Computed properties of Ba2YAuO6 (P4/mmm)

Ba2YAuO6 was derived from Ba2YAuO6 (Fm-3m) by rearranging the Y and Au atoms into a pattern of space group P4/mmm.

r2SCAN: meta-GGA DFT (our DFT code), gave the structure
HSE06: hybrid DFT (our DFT code), relaxed for itself
PBEsol: plane-wave DFT (our DFT code), relaxed for itself
MACE-MPA-0: machine-learned potential, relaxed for itself

Computing times, on virtual CPUs of a shared AMD EPYC server
Method | k-points | One run
r2SCAN (our DFT code) | 8×8×4 | 49 s on 1 CPU
r2SCAN (VASP) | 8×8×4 | not given
PBEsol (our DFT code) | 8×8×4 | 34 s on 1 CPU
r2SCAN+D3(BJ)-ATM (our DFT code) | 8×8×4 | 84 s on 1 CPU
HSE06 (our DFT code) | 8×8×4 | 49 s on 6 CPUs
MACE-MPA-0 | n/a | under 1 s on 1 CPU
One run is the wall time to compute the 10-atom cell from scratch, at fixed geometry with those k-points, plus any analysis of its bands, orbitals and charges, which differs between methods.

HSE06 tends to make a metal's bands too wide and its moments too large, so a GGA is often nearer to measurement. The density of states is a broadened average over interpolated bands, and can be 20% or more from the value at the Fermi level itself.

data_Ba2YAuO6
_symmetry_space_group_name_H-M 'P4/mmm'
_symmetry_Int_Tables_number 123
_cell_length_a 4.279
_cell_length_b 4.279
_cell_length_c 8.403
_cell_angle_alpha 90
_cell_angle_beta 90
_cell_angle_gamma 90
loop_
_atom_site_label
_atom_site_fract_x
_atom_site_fract_y
_atom_site_fract_z
O1 0 0 0.2338
O2 0 0.5 0
O3 0 0.5 0.5
Y1 0 0 0.5
Au1 0 0 0
Ba1 0.5 0.5 0.2412

At 0 K, PBEsol finds it unstable, with imaginary vibration at the zone centre (down to 68i cm⁻¹).

Property | r2SCAN | HSE06 | PBEsol | MACE-MPA-0
Formation energy (eV/atom) | −2.142 | −1.859 | −2.019 | −2.089
Volume per atom (Å³) | 15.39 | 15.15 | 15.10 | 16.11
Bulk modulus (GPa) | 113 | 116 | 115 | 98
Density of states at E_F (states/eV per atom) | 0.76 | 0.24 | 0.83 | n/a
Shear modulus (GPa) | 62 | 64 | 61 | 48
Debye temperature from elasticity (K) | 394 | 399 | 391 | 350
Highest phonon at Γ (cm⁻¹) | n/a | 691 | 674 | 631

It has no band gap in r2SCAN, and the states at the Fermi level are mainly O p. It has none in HSE06 either. With 10×10×5 k-points in place of 8×8×4, r2SCAN gives a density of states at E_F of 0.85 states/eV per atom.